Tetragonal AlBa2BiO6 from first principles

AlBa2BiO6 was derived from ScPb2NbO6 (P4/mmm; itself made from PbTiO3 by substitution) by replacing Nb by Bi, then replacing Pb by Ba, then replacing Sc by Al.

How was it computed?
We optimised the atoms and lattice with plane-wave PBEsol in VASP, keeping the symmetry. For comparison we relaxed it with the machine-learned potential MACE-MPA-0.

Computing times, on virtual CPUs of a shared server
Method | k-points | One run
PBEsol (VASP) | 7×7×4 | 1.8 min on 1 CPU
MACE-MPA-0 | n/a | under 1 s on 1 CPU
One run is the wall time to compute the 10-atom cell from scratch, at fixed geometry with those k-points, plus any analysis of its bands, orbitals and charges, which differs between methods.

A machine-learned potential finds that this structure, once disturbed, distorts and gains at least 38 meV per atom. The density of states is a broadened average over interpolated bands, and can be 20% or more from the value at the Fermi level itself. The orbitals' densities at the program's own Fermi level add up to more than the PBEsol density of states. Two such values in three are over 10% too low, and some by half.

Where are the atoms?
The crystal is tetragonal (P4/mmm). Its primitive cell in extended XYZ format, in Å:
10
Lattice="-4.1233 0 0 0 -4.1233 0 0 0 8.1158" pbc="T T T"
O 0 -2.062 0
O -2.062 0 0
O -2.062 -2.062 6
O 0 -2.062 4.058
O -2.062 0 4.058
O -2.062 -2.062 2.115
Al -2.062 -2.062 4.058
Bi -2.062 -2.062 0
Ba 0 0 5.88
Ba 0 0 2.235

What is known of its stability?
At 0 K, MACE-MPA-0 finds it unstable, with imaginary vibration at the zone centre (down to 144i cm⁻¹).

What does the calculation predict?
Property | Method and value
Formation energy (eV/atom) | PBEsol gives −2.253, MACE-MPA-0 gives −2.283
Volume per atom (Å³) | PBEsol gives 13.80, MACE-MPA-0 gives 14.45
Bulk modulus (GPa) | MACE-MPA-0 gives 105
Density of states at E_F (states/eV per atom) | PBEsol gives 0.18

It has no band gap in PBEsol, and the states at the Fermi level are mainly O p.